Relaxed structures: GeSi2

The amount of Ga in GeSi2 was varied, by putting it in place of one Ge atom (site 1 of 3) in cells of 48 and 12 atoms. In each cell the atoms and the lattice relaxed.

GeSi2 (Cm), relaxed in PBEsol:
{"group": "Cm", "cell": {"a": 6.741, "b": 11.676, "c": 6.738, "beta": 109.45}, "sites": [["Ge", "2a", 0.1234, 0, 0.3693], ["Ge", "2a", 0.2514, 0, 0.7544], ["Ge", "4b", 0.125, 0.3336, 0.3755], ["Si", "2a", 0.1298, 0.5, 0.8767], ["Si", "2a", 0.2485, 0.5, 0.2459], ["Si", "4b", 0.1232, 0.1693, 0.8763], ["Si", "4b", 0.2487, 0.1674, 0.2458], ["Si", "4b", 0.2514, 0.3336, 0.7543]]}

Ga substituting for Ge (site 1 of 3) in GeSi2 (Cm), 6.25% Ga, relaxed in PBEsol:
48
Lattice="-5.6212 5.8356 6.3547 -5.6212 -5.8356 6.3547 7.8666 5.8356 6.3521" pbc="T T T"
Ga -0.007 0 2.347
Si -3.361 -1.938 4.777
Ge 0.007 0 4.767
Si -3.361 1.938 4.777
Si -0.003 3.886 4.791
Si -4.501 -3.846 5.574
Si -4.467 0 5.563
Si -1.133 1.959 5.577
Si -4.501 3.846 5.574
Si 2.232 3.858 5.565
Si -4.493 -3.896 7.914
Si -1.126 -1.953 7.921
Si -4.512 0 7.91
Si -1.126 1.953 7.921
Si -4.493 3.896 7.914
Si 2.235 3.875 7.916
Si -1.133 5.836 7.922
Si 5.63 5.836 7.909
Ge -5.618 -1.954 8.737
Ge -2.263 0 8.696
Ge 1.12 1.935 8.743
Ge -5.618 1.954 8.737
Ge -2.257 3.886 8.744
Ge 4.484 3.907 8.724
Ge 1.122 5.836 8.699
Ge -2.257 7.785 8.744
Ge 4.484 7.764 8.724
Ge -2.255 0 11.141
Si -5.624 1.95 11.146
Ge 1.119 5.836 11.146
Ge -8.992 0 11.157
Si 1.127 1.938 11.152
Si -2.253 3.9 11.152
Si -2.253 7.771 11.152
Si 1.127 9.733 11.152
Si -6.714 0 11.929
Si 0.017 0 11.924
Si -3.39 1.978 11.92
Si -6.754 3.876 11.931
Si -0.015 3.858 11.92
Si -3.358 5.836 11.939
Si -0.015 7.813 11.92
Si -3.387 1.961 14.271
Si -0.001 3.873 14.271
Si -3.362 5.836 14.282
Si -0.001 7.798 14.271
Ge -4.501 3.901 15.098
Ge -1.111 5.836 15.064

Ga substituting for Ge (site 1 of 3) in GeSi2 (Cm), 25% Ga, relaxed in PBEsol (doubtful):
12
Lattice="-2.2777 0 6.3997 3.3631 -5.8319 -0.0189 3.3631 5.8319 -0.0189" pbc="T T T"
Si 4.473 0 1.54
Si 1.105 -1.956 1.555
Si 1.105 1.956 1.555
Ge 3.352 -1.937 2.382
Ga 0.01 0 2.376
Ge 3.352 1.937 2.382
Si 3.336 -1.936 4.792
Ge -0.049 0 4.808
Si 3.336 1.936 4.792
Si 2.206 -3.853 5.594
Si 2.233 0 5.592
Si 2.206 3.853 5.594
